Relaxed structures: BaMg2AuZn

Films of BaMg2AuZn with (100) faces were cut to different thicknesses. Each has the bulk's composition, and bare surfaces. The in-plane lattice was held at the bulk's, and all atoms relaxed.

BaMg2AuZn (I4mm), relaxed in PBEsol:
{"group": "I4mm", "cell": {"a": 4.494, "c": 12.236}, "sites": [["Au", "2a", 0, 0, 0.3876], ["Ba", "2a", 0, 0, 0.9999], ["Mg", "4b", 0, 0.5, 0.252], ["Zn", "2a", 0, 0, 0.6075]]}

The (100) surface of BaMg2AuZn (I4mm), 4.5 Å film, relaxed in r2SCAN:
10
Lattice="4.5573 0 0 0 12.2863 0 0 0 15.2475" pbc="T T F"
Ba 2.279 5.972 6.052
Mg 0 9.649 6.379
Mg 0 2.681 6.836
Zn 2.279 11.112 6.853
Au 2.279 1.314 7.37
Au 0 7.457 7.877
Zn 0 4.969 8.394
Mg 2.279 8.824 8.411
Mg 2.279 3.506 8.869
Ba 0 12.116 9.195

The (100) surface of BaMg2AuZn (I4mm), 4.5 Å film, relaxed in PBEsol:
10
Lattice="4.4945 0 0 0 12.2361 0 0 0 15.2475" pbc="T T F"
Ba 2.247 5.939 6.164
Mg 0 9.557 6.316
Mg 0 2.713 6.821
Zn 2.247 11.082 6.759
Au 2.247 1.311 7.332
Au 0 7.429 7.916
Mg 2.247 8.831 8.427
Zn 0 4.964 8.488
Mg 2.247 3.439 8.931
Ba 0 12.057 9.084

The (100) surface of BaMg2AuZn (I4mm), 6.7 Å film, relaxed in r2SCAN:
15
Lattice="4.5573 0 0 0 12.2863 0 0 0 17.495" pbc="T T F"
Mg 0 2.891 6.528
Au 2.279 1.366 6.647
Ba 2.279 6.114 6.586
Mg 0 9.326 6.64
Zn 2.279 11.043 6.551
Ba 0 0.034 8.747
Mg 2.279 3.109 8.747
Zn 0 4.755 8.747
Au 0 7.515 8.747
Mg 2.279 9.147 8.747
Au 2.279 1.366 10.848
Ba 2.279 6.114 10.909
Mg 0 9.326 10.855
Zn 2.279 11.043 10.944
Mg 0 2.891 10.967

The (100) surface of BaMg2AuZn (I4mm), 6.7 Å film, relaxed in PBEsol:
15
Lattice="4.4945 0 0 0 12.2361 0 0 0 17.495" pbc="T T F"
Mg 0 2.886 6.535
Ba 2.247 6.1 6.648
Mg 0 9.269 6.628
Zn 2.247 11.006 6.564
Au 2.247 1.344 6.674
Ba 0 0.032 8.747
Mg 2.247 3.103 8.747
Zn 0 4.756 8.747
Au 0 7.462 8.747
Mg 2.247 9.125 8.747
Au 2.247 1.344 10.821
Ba 2.247 6.1 10.847
Mg 0 9.269 10.867
Zn 2.247 11.006 10.931
Mg 0 2.886 10.96

The (100) surface of BaMg2AuZn (I4mm), 9.0 Å film, relaxed in r2SCAN:
20
Lattice="4.5573 0 0 0 12.2863 0 0 0 19.7425" pbc="T T F"
Ba 2.279 6.076 6.437
Mg 0 9.358 6.549
Mg 0 2.866 6.575
Zn 2.279 11.088 6.602
Au 2.279 1.375 6.746
Zn 0 4.781 8.643
Au 0 7.533 8.555
Mg 2.279 9.165 8.721
Ba 0 0.013 8.91
Mg 2.279 3.057 8.87
Ba 2.279 6.157 10.832
Mg 0 9.201 10.872
Mg 0 3.022 11.021
Zn 2.279 10.924 11.1
Au 2.279 1.389 11.187
Au 0 7.518 12.997
Zn 0 4.945 13.14
Mg 2.279 3.215 13.193
Mg 2.279 9.009 13.167
Ba 0 12.219 13.306

The (100) surface of BaMg2AuZn (I4mm), 9.0 Å film, relaxed in PBEsol:
20
Lattice="4.4945 0 0 0 12.2361 0 0 0 19.7425" pbc="T T F"
Ba 2.247 6.055 6.52
Mg 0 2.873 6.591
Mg 0 9.304 6.553
Zn 2.247 11.044 6.62
Au 2.247 1.359 6.772
Au 0 7.473 8.577
Zn 0 4.773 8.687
Mg 2.247 9.131 8.726
Ba 0 0.022 8.899
Mg 2.247 3.051 8.884
Ba 2.247 6.141 10.843
Mg 0 9.169 10.859
Mg 0 3.013 11.016
Zn 2.247 10.891 11.056
Au 2.247 1.355 11.166
Au 0 7.478 12.971
Zn 0 4.926 13.122
Mg 2.247 3.186 13.189
Mg 2.247 8.991 13.152
Ba 0 12.173 13.222
